HfZrCN (P3m1)

This crystal was built from HfTiN2 (P-6m2; itself made from HfC by substitution) by replacing Ti by Zr, then making a 1 + 1 superlattice of N and C (0001) planes.

Method
The geometry is from PBE (Quantum ESPRESSO, 45 Ry cutoff) under symmetry constraints. Values from the machine-learned potential MACE-MPA-0 and LDA (GPAW) follow a separate relaxation.

Computing times, on virtual CPUs of a shared server
Method | k-points | One run
PBE (Quantum ESPRESSO) | 14×14×7 | 70 s on 2 CPUs
LDA (GPAW) | 14×14×7 | not given
r2SCAN (VASP) | 14×14×7 | not given
MACE-MPA-0 | n/a | under 1 s on 1 CPU
One run is the wall time to compute the 4-atom cell from scratch, at fixed geometry with those k-points, plus any analysis of its bands, orbitals and charges, which differs between methods.

The formation energy's elemental references include diamond-cubic C. The density of states is a broadened average over interpolated bands, and can be 20% or more from the value at the Fermi level itself.

Structure
The crystal is trigonal (P3m1). Its primitive cell in extended XYZ format, in Å:
4
Lattice="3.217 0 0 -1.6085 2.786 0 0 0 5.5401" pbc="T T T"
C 0 0 4.144
N 0 0 1.406
Zr 1.608 0.929 5.511
Hf 0 1.857 2.789

Properties
Formation energy (eV/atom): PBE gives −1.223, MACE-MPA-0 gives −1.291, LDA gives −1.444
Volume per atom (Å³): PBE gives 12.41, MACE-MPA-0 gives 12.44, LDA gives 11.78
Bulk modulus (GPa): MACE-MPA-0 gives 241
Density of states within 0.4 eV of E_F (states/eV per atom): PBE gives 0.32, LDA gives 0.32

It has no band gap in PBE, and the states at the Fermi level are mainly Zr d and Hf d.

Stability
At 0 K, MACE-MPA-0 finds no imaginary vibration in a supercell of 16 atoms.